Relaxed structures: TiCl3

In a sheet of TiCl3, every Ti atom was replaced by Sc, V or Fe. Each began in the structure of TiCl3, and the atoms and the in-plane lattice relaxed within its symmetry.

A sheet of ScCl3, relaxed in r2SCAN (VASP):
8
Lattice="6.413 0 0 -3.2065 5.5539 0 0 0 15.8877" pbc="T T F"
Cl 2.318 0 6.524
Cl -1.159 2.008 6.524
Cl 2.047 3.546 6.524
Sc 3.207 1.851 7.944
Sc 0 3.703 7.944
Cl 4.095 0 9.364
Cl 1.159 2.008 9.364
Cl -2.047 3.546 9.364

A sheet of VCl3, spin-polarized, relaxed in r2SCAN (VASP):
8
Lattice="6.0457 0 0 -3.0229 5.2357 0 0 0 15.7649" pbc="T T F"
Cl 2.115 0 6.535
Cl -1.057 1.832 6.535
Cl 1.965 3.404 6.535
V 3.023 1.745 7.882
V 0 3.49 7.882
Cl 3.931 0 9.23
Cl 1.057 1.832 9.23
Cl -1.965 3.404 9.23

A sheet of FeCl3, spin-polarized, not the ground state, relaxed in r2SCAN (VASP):
8
Lattice="6.0982 0 0 -3.0491 5.2812 0 0 0 15.7708" pbc="T T F"
Cl 2.203 0 6.517
Cl -1.101 1.908 6.517
Cl 1.948 3.374 6.517
Fe 3.049 1.76 7.885
Fe 0 3.521 7.885
Cl 3.896 0 9.253
Cl 1.101 1.908 9.253
Cl -1.948 3.374 9.253

A sheet of FeCl3, spin-polarized, not the ground state, relaxed in PBEsol (GPAW):
8
Lattice="6.0479 0 0 -3.024 5.2376 0 0 0 15.7708" pbc="T T F"
Cl 2.178 0 6.516
Cl -1.089 1.886 6.516
Cl 1.935 3.352 6.516
Fe 3.024 1.746 7.885
Fe 0 3.492 7.885
Cl 3.87 0 9.255
Cl 1.089 1.886 9.255
Cl -1.935 3.352 9.255

A sheet of VCl3, held on the lattice of TiCl3, spin-polarized, relaxed in r2SCAN (VASP):
8
Lattice="6.1708 0 0 -3.0854 5.3441 0 0 0 15.8069" pbc="T T F"
Cl 2.182 0 6.576
Cl -1.091 1.89 6.576
Cl 1.994 3.454 6.576
V 3.085 1.781 7.903
V 0 3.563 7.903
Cl 3.988 0 9.231
Cl 1.091 1.89 9.231
Cl -1.994 3.454 9.231

A sheet of VCl3, held on the lattice of TiCl3, spin-polarized, relaxed in PBEsol (GPAW):
8
Lattice="5.9072 0 0 -2.9536 5.1158 0 0 0 15.8069" pbc="T T F"
Cl 2.064 0 6.547
Cl -1.032 1.788 6.547
Cl 1.922 3.328 6.547
V 2.954 1.705 7.903
V 0 3.411 7.903
Cl 3.843 0 9.26
Cl 1.032 1.788 9.26
Cl -1.922 3.328 9.26
